Relaxed structures: Al2B5N4As3

In Al2B5N4As3, every B atom was replaced by Ga or In. Each began in the structure of Al2B5N4As3, and the atoms and the lattice relaxed within its symmetry.

Al2B5N4As3 (Imm2), unstable to distortion according to a learned potential, relaxed in r2SCAN+rVV10 (VASP):
{"group": "Imm2", "cell": {"a": 2.619, "b": 2.909, "c": 43.559}, "sites": [["Al", "2b", 0, 0.5, 0.1722], ["Al", "2b", 0, 0.5, 0.4556], ["As", "2a", 0, 0, 0.5831], ["As", "2a", 0, 0, 0.7554], ["As", "2a", 0, 0, 0.8653], ["B", "2b", 0, 0.5, 0.004], ["B", "2b", 0, 0.5, 0.2916], ["B", "2b", 0, 0.5, 0.5445], ["B", "2b", 0, 0.5, 0.7211], ["B", "2b", 0, 0.5, 0.8304], ["N", "2a", 0, 0, 0.0265], ["N", "2a", 0, 0, 0.2046], ["N", "2a", 0, 0, 0.3098], ["N", "2a", 0, 0, 0.4859]]}

Al2B5N4As3 (Imm2), unstable to distortion according to a learned potential, relaxed in rev-vdW-DF2 (VASP):
{"group": "Imm2", "cell": {"a": 2.628, "b": 2.915, "c": 43.483}, "sites": [["Al", "2b", 0, 0.5, 0.1711], ["Al", "2b", 0, 0.5, 0.4552], ["As", "2a", 0, 0, 0.5836], ["As", "2a", 0, 0, 0.7554], ["As", "2a", 0, 0, 0.8662], ["B", "2b", 0, 0.5, 0.004], ["B", "2b", 0, 0.5, 0.292], ["B", "2b", 0, 0.5, 0.5446], ["B", "2b", 0, 0.5, 0.7205], ["B", "2b", 0, 0.5, 0.8307], ["N", "2a", 0, 0, 0.0267], ["N", "2a", 0, 0, 0.2041], ["N", "2a", 0, 0, 0.3101], ["N", "2a", 0, 0, 0.4859]]}

Al2Ga5N4As3 (Imm2), relaxed in rev-vdW-DF2 (VASP):
{"group": "Imm2", "cell": {"a": 3.507, "b": 3.584, "c": 35.024}, "sites": [["Al", "2a", 0, 0, 0.5554], ["Al", "2a", 0, 0, 0.8521], ["As", "2b", 0, 0.5, 0.6003], ["As", "2b", 0, 0.5, 0.7503], ["As", "2b", 0, 0.5, 0.8971], ["Ga", "2a", 0, 0, 0.0004], ["Ga", "2a", 0, 0, 0.1465], ["Ga", "2a", 0, 0, 0.296], ["Ga", "2a", 0, 0, 0.4426], ["Ga", "2a", 0, 0, 0.7056], ["N", "2b", 0, 0.5, 0.0291], ["N", "2b", 0, 0.5, 0.1759], ["N", "2b", 0, 0.5, 0.3261], ["N", "2b", 0, 0.5, 0.4724]]}
